Relaxed structures: KNbO3

One point defect at a time was put into KNbO3: O vacancy; O interstitial. The perfect cell has 35 atoms. Its lattice was held, and the atoms relaxed.

A neutral O vacancy in KNbO3 (R3m), 35-atom cell, relaxed in r2SCAN (VASP):
34
Lattice="0 0 6.9849 8.5204 -1.6397 -2.3283 -2.8401 8.1987 -2.3283" pbc="T T T"
K 5.712 3.268 -2.475
O 1.392 5.721 -2.492
O 4.216 5.668 -2.475
O 7.059 0.809 -2.441
Nb 5.51 6.446 -1.455
Nb 0.058 6.563 -1.294
Nb 3.01 1.753 -1.168
O 2.814 0.028 -0.211
O 1.401 2.402 -0.22
K 5.68 0 -0.147
O 4.304 2.531 -0.148
O 0 4.919 -0.147
K 2.809 4.931 -0.147
O 5.772 5.028 -0.102
O -1.4 7.437 -0.074
Nb -0.058 3.276 0.999
Nb 5.777 3.335 1.124
O 4.302 -0.809 2.147
O 1.416 4.07 2.125
O 7.174 -0.804 2.203
O 0.027 1.612 2.245
K 2.859 1.636 2.167
O 5.701 1.669 2.186
O -1.392 4.117 2.197
O 4.26 4.099 2.181
K 0.021 6.542 2.173
O 2.82 6.529 2.177
Nb 2.744 4.864 3.238
Nb 5.68 0 3.345
K 8.502 -1.636 4.524
O 4.187 0.805 4.487
O 2.749 3.171 4.465
K -0.021 3.296 4.518
O -1.415 5.768 4.565

A neutral O vacancy in KNbO3 (R3m), 35-atom cell, relaxed in PBEsol (VASP):
34
Lattice="0 0 6.9455 8.4848 -1.6329 -2.3152 -2.8283 8.1645 -2.3152" pbc="T T T"
K 5.692 3.253 -2.464
O 4.198 5.641 -2.463
O 1.388 5.697 -2.48
O 7.027 0.805 -2.426
Nb 5.49 6.423 -1.442
Nb 0.051 6.538 -1.285
Nb 2.995 1.742 -1.166
O 2.8 0.027 -0.209
O 1.388 2.391 -0.22
K 5.657 0 -0.146
O 4.287 2.523 -0.145
O 0 4.899 -0.146
K 2.793 4.912 -0.144
O 5.751 5.004 -0.099
O -1.388 7.406 -0.073
Nb -0.051 3.259 0.993
Nb 5.75 3.321 1.109
O 4.287 -0.805 2.134
O 1.408 4.05 2.111
O 7.147 -0.801 2.192
O 0.029 1.606 2.231
K 2.852 1.632 2.154
O 5.676 1.66 2.175
O -1.387 4.101 2.187
O 4.242 4.082 2.169
K 0.024 6.509 2.161
O 2.809 6.505 2.163
K 5.633 6.532 2.184
Nb 2.735 4.844 3.228
Nb 5.657 0 3.327
O 2.734 3.161 4.437
O 4.166 0.801 4.461
K -0.024 3.288 4.491
O -1.408 5.748 4.542

A neutral O interstitial in KNbO3 (R3m), 35-atom cell, relaxed in r2SCAN (VASP):
36
Lattice="0 0 6.9849 8.5204 -1.6397 -2.3283 -2.8401 8.1987 -2.3283" pbc="T T T"
O 7.074 0.781 -2.524
K 5.704 3.249 -2.428
O 1.378 5.648 -2.413
O 4.217 5.656 -2.415
Nb 0.129 6.514 -1.256
Nb 2.843 1.683 -1.209
K 5.604 -0.004 -0.211
O 1.425 2.427 -0.179
O 5.748 4.771 -0.186
O 1.436 7.324 -0.158
O 2.821 -0.075 -0.13
O 7.082 2.332 -0.092
O 4.234 2.386 -0.148
K 2.778 4.784 -0.127
O -0.045 4.907 -0.119
O -1.456 7.361 -0.107
O 4.153 6.81 0.366
Nb 5.742 3.278 1.096
Nb -2.729 8.098 1.084
Nb 0.024 3.242 1.163
O 7.183 -0.351 1.698
O 0.079 1.583 2.054
K 2.842 1.614 2.227
O 5.558 1.669 2.242
O 1.388 4.039 2.188
O 4.235 4.115 2.16
K 0.034 6.522 2.232
O 2.733 6.503 2.342
Nb 5.679 0.089 3.413
Nb 2.936 4.951 3.363
O 1.362 0.726 4.529
O 4.265 0.718 4.497
O 2.84 3.161 4.507
O -1.463 5.674 4.514
K 0.089 3.32 4.593
K -2.735 8.16 4.626

A neutral O interstitial in KNbO3 (R3m), 35-atom cell, relaxed in PBEsol (VASP):
36
Lattice="0 0 6.9455 8.4848 -1.6329 -2.3152 -2.8283 8.1645 -2.3152" pbc="T T T"
O 7.053 0.771 -2.502
K 5.679 3.23 -2.417
O 1.371 5.63 -2.402
O 4.201 5.651 -2.395
Nb 0.111 6.478 -1.251
Nb 2.833 1.66 -1.212
K 5.576 -0.01 -0.209
O 1.416 2.421 -0.176
O 5.736 4.748 -0.189
O 1.435 7.296 -0.151
O 2.811 -0.061 -0.133
O 7.054 2.313 -0.089
O 4.221 2.385 -0.143
K 2.764 4.757 -0.133
O -0.044 4.882 -0.113
O -1.441 7.325 -0.106
O 4.161 6.759 0.348
Nb 0.024 3.218 1.143
Nb 5.715 3.252 1.083
Nb -2.731 8.069 1.07
O 7.127 -0.329 1.715
O 0.083 1.564 2.054
O 4.219 4.11 2.146
K 2.833 1.605 2.214
O 5.531 1.669 2.235
O 1.388 4.027 2.18
K 0.028 6.492 2.218
O 2.714 6.492 2.32
Nb 2.915 4.918 3.341
Nb 5.653 0.061 3.394
O 1.357 0.739 4.508
O 4.24 0.73 4.475
O 2.829 3.17 4.476
O -1.447 5.659 4.498
K 0.092 3.307 4.565
K -2.72 8.12 4.6
